Crystal record: Pt3Ag5 (Cmmm)

Pt3Ag5 was built from Pt3Ag5 (R-3m) by relaxing it anew from a structure of space group Cmmm.

How was it computed?
r2SCAN: meta-GGA DFT (VASP), gave the structure
PBEsol: plane-wave DFT (VASP), relaxed for itself
PET-MAD-S 1.6: machine-learned potential, relaxed for itself

Computing times, on virtual CPUs of a shared AMD EPYC server
Method | k-points | One run
r2SCAN (VASP) | 6×6×9 | 4.2 min on 1 CPU
PBEsol (VASP) | 6×6×9 | 2.2 min on 1 CPU
r2SCAN+rVV10 (VASP) | 6×6×9 | 7.9 min on 1 CPU
HSE06 (VASP) | 6×6×8 | 36 min on 16 CPUs
PET-MAD-S 1.6 | n/a | under 1 s on 1 CPU
One run is the wall time to compute the 8-atom cell from scratch, at fixed geometry with those k-points, plus any analysis of its bands, orbitals and charges, which differs between methods. HSE06 (VASP) takes its exact exchange from every second k-point along each axis.

The density of states is a broadened average over interpolated bands, and can be 20% or more from the value at the Fermi level itself.

What does the calculation predict?
Formation energy (eV/atom): r2SCAN gives 0.000, PBEsol gives 0.035, PET-MAD-S 1.6 gives 0.007
Volume per atom (Å³): r2SCAN gives 16.44, PBEsol gives 15.90, PET-MAD-S 1.6 gives 16.43
Bulk modulus (GPa): r2SCAN gives 151, PBEsol gives 169, PET-MAD-S 1.6 gives 132
Density of states at E_F (states/eV per atom): r2SCAN gives 0.36, PBEsol gives 0.41
Shear modulus (GPa): r2SCAN gives 37, PBEsol gives 43, PET-MAD-S 1.6 gives 37
Debye temperature from elasticity (K): r2SCAN gives 212, PBEsol gives 229, PET-MAD-S 1.6 gives 214

It has no band gap in r2SCAN. It has none in HSE06 either. With 8×8×11 k-points in place of 6×6×9, r2SCAN gives a density of states at E_F of 0.40 states/eV per atom.

What is known of its stability?
At 0 K, PBEsol finds no imaginary vibration at the zone centre. In r2SCAN another structure, of space group R-3m, lies 46 meV/atom lower.

Where are the atoms?
The crystal is orthorhombic, Cmmm (No. 65), with a = 7.959 Å, b = 8.333 Å, c = 3.965 Å. Its sites are Ag 2b (0, 1/2, 0), 4e (1/4, 1/4, 0), 4j (0, 0.254, 1/2); Pt 2a (0, 0, 0), 4h (0.241, 0, 1/2).